Relaxed structures: AuCu3Sn4

Biaxial strain was applied to AuCu3Sn4 in the (100) plane. Positive strain is tensile. Indices refer to the conventional cell of the ordered crystal (C2/m). On the hexagonal axes of the simpler crystal in which Cu and Au aren't told apart, (100) is of the type {0001}. The atoms and the rest of the lattice relaxed, so that the only stress is the imposed one.

AuCu3Sn4 (C2/m), relaxed in r2SCAN (VASP):
{"group": "C2/m", "cell": {"a": 12.578, "b": 4.221, "c": 7.256, "beta": 125.01}, "sites": [["Au", "2d", 0, 0.5, 0.5], ["Cu", "2a", 0, 0, 0], ["Cu", "4i", 0.2435, 0, 0.2367], ["Sn", "4i", 0.1267, 0.5, 0.969], ["Sn", "4i", 0.1341, 0, 0.462]]}

AuCu3Sn4 (C2/m), -0.8% biaxial strain in the (100) plane, relaxed in r2SCAN (VASP):
{"group": "C2/m", "cell": {"a": 12.59, "b": 4.187, "c": 7.197, "beta": 124.62}, "sites": [["Au", "2d", 0, 0.5, 0.5], ["Cu", "2a", 0, 0, 0], ["Cu", "4i", 0.2439, 0, 0.2366], ["Sn", "4i", 0.1266, 0.5, 0.9691], ["Sn", "4i", 0.1347, 0, 0.4625]]}

AuCu3Sn4 (C2/m), -0.8% biaxial strain in the (100) plane, relaxed in PBEsol (VASP):
{"group": "C2/m", "cell": {"a": 12.518, "b": 4.162, "c": 7.164, "beta": 124.73}, "sites": [["Au", "2d", 0, 0.5, 0.5], ["Cu", "2a", 0, 0, 0], ["Cu", "4i", 0.2442, 0, 0.2371], ["Sn", "4i", 0.1266, 0.5, 0.9689], ["Sn", "4i", 0.1338, 0, 0.4608]]}

AuCu3Sn4 (C2/m), -1.6% biaxial strain in the (100) plane, relaxed in r2SCAN (VASP):
{"group": "C2/m", "cell": {"a": 12.607, "b": 4.153, "c": 7.139, "beta": 124.23}, "sites": [["Au", "2d", 0, 0.5, 0.5], ["Cu", "2a", 0, 0, 0], ["Cu", "4i", 0.2442, 0, 0.2364], ["Sn", "4i", 0.1265, 0.5, 0.9692], ["Sn", "4i", 0.1352, 0, 0.463]]}

AuCu3Sn4 (C2/m), -1.6% biaxial strain in the (100) plane, relaxed in PBEsol (VASP):
{"group": "C2/m", "cell": {"a": 12.533, "b": 4.129, "c": 7.106, "beta": 124.35}, "sites": [["Au", "2d", 0, 0.5, 0.5], ["Cu", "2a", 0, 0, 0], ["Cu", "4i", 0.2447, 0, 0.2368], ["Sn", "4i", 0.1264, 0.5, 0.969], ["Sn", "4i", 0.1345, 0, 0.4615]]}

AuCu3Sn4 (C2/m), -2.4% biaxial strain in the (100) plane, relaxed in r2SCAN (VASP):
{"group": "C2/m", "cell": {"a": 12.63, "b": 4.119, "c": 7.081, "beta": 123.84}, "sites": [["Au", "2d", 0, 0.5, 0.5], ["Cu", "2a", 0, 0, 0], ["Cu", "4i", 0.2446, 0, 0.2363], ["Sn", "4i", 0.1263, 0.5, 0.9695], ["Sn", "4i", 0.1357, 0, 0.4634]]}

AuCu3Sn4 (C2/m), -2.4% biaxial strain in the (100) plane, relaxed in PBEsol (VASP):
{"group": "C2/m", "cell": {"a": 12.559, "b": 4.095, "c": 7.048, "beta": 123.93}, "sites": [["Au", "2d", 0, 0.5, 0.5], ["Cu", "2a", 0, 0, 0], ["Cu", "4i", 0.2452, 0, 0.2369], ["Sn", "4i", 0.1262, 0.5, 0.9693], ["Sn", "4i", 0.135, 0, 0.4617]]}

AuCu3Sn4 (C2/m), -2.4% biaxial strain in the (100) plane, other dimensions held, relaxed in r2SCAN (VASP):
{"group": "C2/m", "cell": {"a": 12.478, "b": 4.119, "c": 7.081, "beta": 124.35}, "sites": [["Au", "2d", 0, 0.5, 0.5], ["Cu", "2a", 0, 0, 0], ["Cu", "4i", 0.2442, 0, 0.2362], ["Sn", "4i", 0.1265, 0.5, 0.9695], ["Sn", "4i", 0.1355, 0, 0.4631]]}

AuCu3Sn4 (C2/m), -2.4% biaxial strain in the (100) plane, other dimensions held, relaxed in PBEsol (VASP):
{"group": "C2/m", "cell": {"a": 12.405, "b": 4.095, "c": 7.048, "beta": 124.48}, "sites": [["Au", "2d", 0, 0.5, 0.5], ["Cu", "2a", 0, 0, 0], ["Cu", "4i", 0.2446, 0, 0.2365], ["Sn", "4i", 0.1264, 0.5, 0.9692], ["Sn", "4i", 0.1349, 0, 0.4618]]}
